BaSrSc2F10 (C2)

BaSrSc2F10 was modelled from SrGaF5 (C2/c) by replacing 50% of the Sr by Ba in an ordered pattern, then replacing Ga by Sc.

HSE06: hybrid DFT (VASP), gave the structure
r2SCAN: meta-GGA DFT (VASP), relaxed for itself
PET-MAD-S 1.6: machine-learned potential, relaxed for itself

Computing times, on virtual CPUs of a shared Intel Xeon server
Method | k-points | One run
HSE06 (VASP) | 3×3×2 | 8.4 min on 16 CPUs
r2SCAN (VASP) | 5×5×4 | 5.4 min on 8 CPUs
rSCAN (VASP) | 5×5×4 | 14 min on 4 CPUs
sX-LDA (VASP) | 3×3×2 | 10 min on 12 CPUs
HSE06+BSE (VASP) | 3×3×3 | 17 min on 16 CPUs
PET-MAD-S 1.6 | n/a | under 1 s on 1 CPU
One run is the wall time to compute the 14-atom cell from scratch, at fixed geometry with those k-points, plus any analysis of its bands, orbitals and charges, which differs between methods. Semilocal runs correct the energies, forces and stresses of HSE06 (VASP) for a coarse k-mesh, and a single run's time leaves them out. The time of a method with +BSE in its name includes its semilocal bands and screening, but not the run whose gap it borrows.

The HSE06 k-mesh is coarse, which can put its gap about 0.05 eV off.

The crystal is monoclinic (C2). Its primitive cell in fractional coordinates:
a, b, c = 6.015, 6.015, 8.185 Å; α, β, γ = 109.88°, 109.88°, 71.78°
F 0.9436 0.0564 0.25
F 0.0633 0.9367 0.75
F 0.7167 0.2858 0.9599
F 0.2741 0.6991 0.0108
F 0.7142 0.2833 0.5401
F 0.3009 0.7259 0.4892
F 0.2124 0.2479 0.6105
F 0.794 0.7743 0.3858
F 0.7521 0.7876 0.8895
F 0.2257 0.206 0.1142
Sc 0.9935 0.9932 0.9943
Sc 0.0068 0.0065 0.5057
Ba 0.5415 0.4585 0.25
Sr 0.4612 0.5388 0.75

Property | Method and value
Band gap (eV) | HSE06 gives 9.02, r2SCAN gives 7.19
Formation energy (eV/atom) | HSE06 gives −4.137, r2SCAN gives −4.226, PET-MAD-S 1.6 gives −4.242
Volume per atom (Å³) | HSE06 gives 18.24, r2SCAN gives 18.09, PET-MAD-S 1.6 gives 17.99
Bulk modulus (GPa) | PET-MAD-S 1.6 gives 56

In HSE06 the gap is direct; the valence edge is mainly F p; the conduction edge is mainly Sc d. Excitons were added by the Bethe-Salpeter equation (HSE06+BSE, in VASP), on PBEsol bands moved rigidly to the gap of HSE06. In tests, such excitons' binding energies lay up to 35% above those of published calculations. The ions are held still. In a polar crystal their screening weakens the real binding, at times severalfold if it is well under 1 eV. The equation's k-mesh and limited bands can put its refractive index 5% off, or 10% near the absorption edge. HSE06's gap is often 1 to 3 eV too narrow in a wide-gap crystal, and about 1 eV in a thin film, which puts the excitons too low by as much, and an index up to 15% too high. In HSE06+BSE, the lowest direct exciton's binding energy is 3.20 eV, the lowest bright exciton's energy is 6.70 eV and the mean refractive index at 589 nm is 1.51. The binding energy counts from the smallest direct gap, and that exciton is dark or weak.

At 0 K, PET-MAD-S 1.6 finds a vibration that is very soft or unstable.